Relaxed structures: AuGaSe2

In AuGaSe2, every Au atom was replaced by Cu, Ag or In. Each began in the structure of AuGaSe2, and the atoms and the lattice relaxed within its symmetry.

AuGaSe2 (P42/m), relaxed in rSCAN (GPAW):
{"group": "P4_2/m", "cell": {"a": 6.242, "c": 6.389}, "sites": [["Au", "2c", 0, 0.5, 0], ["Ga", "2e", 0, 0, 0.25], ["Se", "4j", 0.1861, 0.7675, 0.5]]}

CuGaSe2 (P42/m), relaxed in HSE06 (VASP):
{"group": "P4_2/m", "cell": {"a": 6.144, "c": 6.332}, "sites": [["Cu", "2c", 0, 0.5, 0], ["Ga", "2e", 0, 0, 0.25], ["Se", "4j", 0.2031, 0.7766, 0.5]]}

CuGaSe2 (P42/m), relaxed in PBEsol (VASP):
{"group": "P4_2/m", "cell": {"a": 5.765, "c": 6.28}, "sites": [["Cu", "2c", 0, 0.5, 0], ["Ga", "2e", 0, 0, 0.25], ["Se", "4j", 0.2037, 0.7453, 0.5]]}

CuGaSe2 (P42/m), relaxed in rSCAN (GPAW):
{"group": "P4_2/m", "cell": {"a": 5.917, "c": 6.307}, "sites": [["Cu", "2c", 0, 0.5, 0], ["Ga", "2e", 0, 0, 0.25], ["Se", "4j", 0.2037, 0.7581, 0.5]]}

AgGaSe2 (P42/m), relaxed in HSE06 (VASP):
{"group": "P4_2/m", "cell": {"a": 6.642, "c": 6.316}, "sites": [["Ag", "2c", 0, 0.5, 0], ["Ga", "2e", 0, 0, 0.25], ["Se", "4j", 0.1862, 0.7923, 0.5]]}

AgGaSe2 (P42/m), relaxed in rSCAN (GPAW):
{"group": "P4_2/m", "cell": {"a": 6.334, "c": 6.27}, "sites": [["Ag", "2c", 0, 0.5, 0], ["Ga", "2e", 0, 0, 0.25], ["Se", "4j", 0.1822, 0.7678, 0.5]]}

InGaSe2 (P42/m), unstable to distortion according to a learned potential, relaxed in PBEsol (VASP):
{"group": "P4_2/m", "cell": {"a": 6.897, "c": 5.849}, "sites": [["Ga", "2e", 0, 0, 0.25], ["In", "2c", 0, 0.5, 0], ["Se", "4j", 0.1098, 0.7422, 0.5]]}

InGaSe2 (P42/m), unstable to distortion according to a learned potential, relaxed in r2SCAN (VASP):
{"group": "P4_2/m", "cell": {"a": 7.079, "c": 5.962}, "sites": [["Ga", "2e", 0, 0, 0.25], ["In", "2c", 0, 0.5, 0], ["Se", "4j", 0.1094, 0.7538, 0.5]]}

InGaSe2 (P42/m), unstable to distortion according to a learned potential, relaxed in LDA (GPAW):
{"group": "P4_2/m", "cell": {"a": 6.739, "c": 5.762}, "sites": [["Ga", "2e", 0, 0, 0.25], ["In", "2c", 0, 0.5, 0], ["Se", "4j", 0.1112, 0.735, 0.5]]}

InGaSe2 (P42/m), unstable to distortion according to a learned potential, relaxed in rSCAN (GPAW):
{"group": "P4_2/m", "cell": {"a": 7.089, "c": 5.961}, "sites": [["Ga", "2e", 0, 0, 0.25], ["In", "2c", 0, 0.5, 0], ["Se", "4j", 0.1103, 0.7542, 0.5]]}

AgGaSe2 (P42/m), held on the lattice of AuGaSe2, relaxed in HSE06 (VASP):
{"group": "P4_2/m", "cell": {"a": 6.528, "c": 6.393}, "sites": [["Ag", "2c", 0, 0.5, 0], ["Ga", "2e", 0, 0, 0.25], ["Se", "4j", 0.1833, 0.7855, 0.5]]}

AgGaSe2 (P42/m), held on the lattice of AuGaSe2, relaxed in PBEsol (VASP):
{"group": "P4_2/m", "cell": {"a": 6.041, "c": 6.381}, "sites": [["Ag", "2c", 0, 0.5, 0], ["Ga", "2e", 0, 0, 0.25], ["Se", "4j", 0.1788, 0.7499, 0.5]]}

AgGaSe2 (P42/m), held on the lattice of AuGaSe2, relaxed in r2SCAN (VASP):
{"group": "P4_2/m", "cell": {"a": 6.208, "c": 6.405}, "sites": [["Ag", "2c", 0, 0.5, 0], ["Ga", "2e", 0, 0, 0.25], ["Se", "4j", 0.1784, 0.7613, 0.5]]}

AgGaSe2 (P42/m), held on the lattice of AuGaSe2, relaxed in rSCAN (GPAW):
{"group": "P4_2/m", "cell": {"a": 6.241, "c": 6.389}, "sites": [["Ag", "2c", 0, 0.5, 0], ["Ga", "2e", 0, 0, 0.25], ["Se", "4j", 0.1792, 0.7634, 0.5]]}
